Monoclinic PbSiGe16C2 from first principles

This crystal was modelled from SnGe8C (R3m; itself made from Ge by substitution) by replacing Sn by Si, then replacing 50% of the Si by Pb in an ordered pattern.

How was it computed?
The geometry is from PBEsol (GPAW, 550 eV cutoff) under symmetry constraints. Values from the machine-learned potential PET-MAD-S 1.6 follow a separate relaxation.

Computing times, on virtual CPUs of a shared Intel Xeon server
Method | k-points | One run
PBEsol (GPAW) | 8×5×2 | 2.8 min on 8 CPUs
r2SCAN (VASP) | 8×5×2 | not given
OFR2 (VASP) | 8×5×2 | not given
HSE06 (VASP) | 5×3×1 | not given
PET-MAD-S 1.6 | n/a | under 1 s on 1 CPU
One run is the wall time to compute the 20-atom cell from scratch, at fixed geometry with those k-points, plus any analysis of its bands, orbitals and charges, which differs between methods.

The formation energy's elemental references include diamond-cubic C. The density of states is a broadened average over interpolated bands, and can be 20% or more from the value at the Fermi level itself.

Where are the atoms?
The crystal is monoclinic (Pm). Its primitive cell in POSCAR format:
PbSiGe16C2
1.0
-1.9232 3.331 0
-6.0198 -3.4756 0.0008
2.0052 1.1577 16.0397
C Ge Pb Si
2 16 1 1
Direct
0 0.9798 0.0075
0.5 0.5646 0.0029
0.5 0.1126 0.975
0 0.682 0.9701
0.5 0.0856 0.8212
0 0.6099 0.8166
0 0.2577 0.7787
0.5 0.7449 0.7539
0 0.8263 0.5461
0.5 0.3689 0.539
0 0.7937 0.3933
0.5 0.3038 0.3873
0.5 0.9531 0.3424
0 0.4517 0.3295
0.5 0.8919 0.1905
0 0.3923 0.1763
0 0.0392 0.1317
0.5 0.552 0.1232
0 0.1952 0.6123
0.5 0.6947 0.6025

What does the calculation predict?
Method | Formation energy (eV/atom) | Volume per atom (Å³) | Bulk modulus (GPa) | Density of states within 0.4 eV of E_F (states/eV per atom)
PBEsol | 0.332 | 21.44 | n/a | 0.16
PET-MAD-S 1.6 | 0.328 | 21.32 | 69 | n/a

It has no band gap in PBEsol. The tight-binding model GFN1-xTB disagrees on the density of states within 0.4 eV of E_F, giving 0.28 states/eV per atom.

What is known of its stability?
At 0 K, PET-MAD-S 1.6 finds it unstable, with imaginary vibration in a supercell of 80 atoms (down to 27i cm⁻¹). In PBEsol it is unstable against its elements.